TiPt4 (Imma)

The starting structure is a calculated one from the Alexandria database (agm005544459).

How was it computed?
We optimised the atoms and lattice with plane-wave r2SCAN in our DFT code, keeping the symmetry. We then ran the hybrid HSE06 (our DFT code) on the result. For comparison we relaxed it with PBEsol (our DFT code).

Computing times, on virtual CPUs of a shared AMD EPYC server
Method | k-points | One run
r2SCAN (our DFT code) | 8×8×8 | 1.8 min on 2 CPUs
r2SCAN (VASP) | 8×8×8 | not given
PBEsol (our DFT code) | 8×8×8 | 82 s on 1 CPU
HSE06 (our DFT code) | 8×8×8 | 53 s on 16 CPUs
HISS (our DFT code) | 8×8×8 | 66 s on 16 CPUs
One run is the wall time to compute the 10-atom cell from scratch, at fixed geometry with those k-points, plus any analysis of its bands, orbitals and charges, which differs between methods.

HSE06 tends to make a metal's bands too wide and its moments too large, so a GGA is often nearer to measurement. The density of states is a broadened average over interpolated bands, and can be 20% or more from the value at the Fermi level itself.

Where are the atoms?
The crystal is orthorhombic (Imma). Its primitive cell in JSON:
{"lattice_angstrom": [[-3.9562, 0.0, 0.0], [0.0, 5.4873, 0.0], [1.9781, -2.7436, -7.1156]], "species": ["Ti", "Ti", "Pt", "Pt", "Pt", "Pt", "Pt", "Pt", "Pt", "Pt"], "fractional": [[0.6066, 0.3566, 0.2132], [0.3934, 0.6434, 0.7868], [0.0, 0.5, 0.0], [0.0, 0.0, 0.0], [0.4079, 0.1579, 0.8158], [0.5921, 0.8421, 0.1842], [0.1883, 0.6898, 0.3765], [0.8117, 0.3102, 0.6235], [0.1883, 0.1868, 0.3765], [0.8117, 0.8132, 0.6235]]}

What does the calculation predict?
Property | Method and value
Formation energy (eV/atom) | r2SCAN gives −0.700, PBEsol gives −0.658
Volume per atom (Å³) | r2SCAN gives 15.45, PBEsol gives 15.16
Density of states at E_F (states/eV per atom) | r2SCAN gives 0.64, HSE06 gives 0.52, PBEsol gives 0.64
Highest phonon at Γ (cm⁻¹) | PBEsol gives 231

It has no band gap in r2SCAN, and the states at the Fermi level are mainly Pt d. It has none in HSE06 or HISS either. The force field EAM has no result, as it relaxes the parent to another structure.

What is known of its stability?
At 0 K, PBEsol finds it unstable against strain.